Relaxed structures: Cu2Sb

Biaxial strain was applied to Cu2Sb in the (001) plane. Positive strain is tensile. The atoms and the rest of the lattice relaxed, so that the only stress is the imposed one.

Cu2Sb (P4/nmm), -1.5% biaxial strain in the (001) plane, relaxed in PBE:
{"group": "P4/nmm", "origin": 2, "cell": {"a": 3.972, "c": 6.225}, "sites": [["Cu", "2a", 0.25, 0.75, 0], ["Cu", "2c", 0.25, 0.25, 0.7342], ["Sb", "2c", 0.25, 0.25, 0.3036]]}

Cu2Sb (P4/nmm), -0.75% biaxial strain in the (001) plane, relaxed in PBE:
{"group": "P4/nmm", "origin": 2, "cell": {"a": 4.002, "c": 6.184}, "sites": [["Cu", "2a", 0.25, 0.75, 0], ["Cu", "2c", 0.25, 0.25, 0.7349], ["Sb", "2c", 0.25, 0.25, 0.3024]]}

Cu2Sb (P4/nmm), +0.75% biaxial strain in the (001) plane, relaxed in PBE:
{"group": "P4/nmm", "origin": 2, "cell": {"a": 4.063, "c": 6.104}, "sites": [["Cu", "2a", 0.25, 0.75, 0], ["Cu", "2c", 0.25, 0.25, 0.7366], ["Sb", "2c", 0.25, 0.25, 0.3001]]}

Cu2Sb (P4/nmm), +1.5% biaxial strain in the (001) plane, relaxed in PBE:
{"group": "P4/nmm", "origin": 2, "cell": {"a": 4.093, "c": 6.062}, "sites": [["Cu", "2a", 0.25, 0.75, 0], ["Cu", "2c", 0.25, 0.25, 0.7377], ["Sb", "2c", 0.25, 0.25, 0.2989]]}

Cu2Sb (P4/nmm), +1.5% biaxial strain in the (001) plane, other dimensions held, relaxed in PBE:
{"group": "P4/nmm", "origin": 2, "cell": {"a": 4.093, "c": 6.144}, "sites": [["Cu", "2a", 0.25, 0.75, 0], ["Cu", "2c", 0.25, 0.25, 0.7374], ["Sb", "2c", 0.25, 0.25, 0.2989]]}
